Ti4AlCNO (Imm2)

Ti4AlCNO was derived from Ti4GaC2S (P-6m2) by replacing S by O, then replacing Ga by Al, then replacing 50% of the C by N in an ordered pattern.

The geometry is from r2SCAN (our DFT code, 500 eV cutoff) under symmetry constraints. Single-point runs followed with the hybrid HSE06 (our DFT code). Values from the machine-learned potential MACE-MPA-0 follow a separate relaxation.

Computing times, on virtual CPUs of a shared AMD EPYC server
Method | k-points | One run
r2SCAN (our DFT code) | 10×10×10 | 4.7 min on 6 CPUs
r2SCAN (VASP) | 10×10×10 | not given
r2SCAN+rVV10 (our DFT code) | 10×10×10 | 2.2 min on 2 CPUs
HSE06 (our DFT code) | 10×10×10 | 3.7 min on 16 CPUs
HSEsol (our DFT code) | 10×10×10 | 2.9 min on 16 CPUs
MACE-MPA-0 | n/a | under 1 s on 1 CPU
PBEsol+DMFT (w2dynamics) | 12×12×12 | not given
One run is the wall time to compute the 16-atom cell from scratch, at fixed geometry with those k-points, plus any analysis of its bands, orbitals and charges, which differs between methods. DMFT's k-points and times are for primitive cells, which can have fewer atoms, and one run covers its bands and all the iterations of its loop.

The formation energy's elemental references include diamond-cubic C. HSE06 tends to make a metal's bands too wide and its moments too large, so a GGA is often nearer to measurement. The density of states is a broadened average over interpolated bands, and can be 20% or more from the value at the Fermi level itself.

data_Ti4AlCNO
_symmetry_space_group_name_H-M 'Imm2'
_symmetry_Int_Tables_number 44
_cell_length_a 2.998
_cell_length_b 23.839
_cell_length_c 5.191
_cell_angle_alpha 90
_cell_angle_beta 90
_cell_angle_gamma 90
loop_
_atom_site_label
_atom_site_fract_x
_atom_site_fract_y
_atom_site_fract_z
N1 0 0.1436 0.3332
C1 0 0.3575 0.3336
O1 0 0.2494 0.6665
Ti1 0 0.1915 0.9967
Ti2 0 0.3089 0.0038
Ti3 0 0.4046 0.6693
Ti4 0 0.0943 0.6636
Al1 0 0 0.002
Al2 0.5 0 0.4979

Property | r2SCAN | HSE06 | MACE-MPA-0
Formation energy (eV/atom) | −1.643 | n/a | −1.498
Volume per atom (Å³) | 11.59 | n/a | 11.61
Bulk modulus (GPa) | n/a | n/a | 149
Density of states within 0.4 eV of E_F (states/eV per atom) | 0.30 | 0.22 | n/a

It has no band gap in r2SCAN, and the states at the Fermi level are mainly Ti d. It has none in HSE06 or HSEsol either. Dynamical mean-field theory (PBEsol+DMFT in w2dynamics; U = 4.6 eV and J = 0.57 eV on Ti d; a static U of 6 eV on N p and 8 eV on O p) describes the paramagnet at 600 K. Such results depend on U and J, and some true Mott insulators stay metals. The paramagnet is a Fermi liquid. It has a mass enhancement of 1.2 and no large unscreened d moment.

At 0 K, MACE-MPA-0 finds no imaginary vibration in a supercell of 64 atoms. Its r2SCAN energy of mixing from Ti4AlC2O and Ti4AlN2O in the P-6m2 structure is −27 meV/atom.